Relaxed structures: Pd2Ge

In Pd2Ge, one Ge atom in 9 (site 1 of 2) was replaced by In or Bi. All runs used one cell of 27 atoms, in which the atoms and the lattice relaxed.

In substituting for Ge (site 1 of 2) in Pd2Ge (P31m), 1 in 9, relaxed in r2SCAN:
{"group": "R3m", "cell": {"a": 11.727, "c": 10.417}, "sites": [["Ge", "3a", 0, 0, 0.3284], ["Ge", "3a", 0, 0, 0.6714], ["Ge", "18c", 0.0033, 0.3353, 0.1672], ["In", "3a", 0, 0, 0.9981], ["Pd", "9b", 0.0687, 0.5343, 0.6723], ["Pd", "9b", 0.0713, 0.5356, 0.3328], ["Pd", "9b", 0.0754, 0.5377, 0.9964], ["Pd", "9b", 0.1753, 0.0876, 0.5014], ["Pd", "9b", 0.1883, 0.0941, 0.173], ["Pd", "9b", 0.1889, 0.0944, 0.8236]]}

In substituting for Ge (site 1 of 2) in Pd2Ge (P31m), 1 in 9, relaxed in PBEsol:
{"group": "R3m", "cell": {"a": 11.837, "c": 9.972}, "sites": [["Ge", "3a", 0, 0, 0.3245], ["Ge", "3a", 0, 0, 0.6744], ["Ge", "18c", 0.0042, 0.3363, 0.1671], ["In", "3a", 0, 0, 0.9992], ["Pd", "9b", 0.0722, 0.5361, 0.6725], ["Pd", "9b", 0.0759, 0.538, 0.3343], ["Pd", "9b", 0.0773, 0.5386, 0.9944], ["Pd", "9b", 0.1763, 0.0881, 0.5003], ["Pd", "9b", 0.1932, 0.0966, 0.1724], ["Pd", "9b", 0.1933, 0.0966, 0.8258]]}

Bi substituting for Ge (site 1 of 2) in Pd2Ge (P31m), 1 in 9, relaxed in r2SCAN:
{"group": "R3m", "cell": {"a": 11.867, "c": 10.315}, "sites": [["Bi", "3a", 0, 0, 0.9998], ["Ge", "3a", 0, 0, 0.329], ["Ge", "3a", 0, 0, 0.6682], ["Ge", "18c", 0.0049, 0.3374, 0.1682], ["Pd", "9b", 0.0697, 0.5349, 0.6743], ["Pd", "9b", 0.0735, 0.5367, 0.3317], ["Pd", "9b", 0.0771, 0.5386, 0.9951], ["Pd", "9b", 0.1763, 0.0882, 0.5002], ["Pd", "9b", 0.1924, 0.0962, 0.8206], ["Pd", "9b", 0.1945, 0.0972, 0.1762]]}

Bi substituting for Ge (site 1 of 2) in Pd2Ge (P31m), 1 in 9, relaxed in PBEsol (doubtful: it relaxed to a cell whose proportions differ from the given one's by over 8%):
{"group": "R3m", "cell": {"a": 12.087, "c": 9.648}, "sites": [["Bi", "3a", 0, 0, 0.9985], ["Ge", "3a", 0, 0, 0.3324], ["Ge", "3a", 0, 0, 0.6663], ["Ge", "18c", 0.0033, 0.3358, 0.168], ["Pd", "9b", 0.0762, 0.5381, 0.6715], ["Pd", "9b", 0.0787, 0.5394, 0.3328], ["Pd", "9b", 0.0836, 0.5418, 0.9964], ["Pd", "9b", 0.1859, 0.0929, 0.5014], ["Pd", "9b", 0.1982, 0.0991, 0.8201], ["Pd", "9b", 0.1983, 0.0991, 0.176]]}
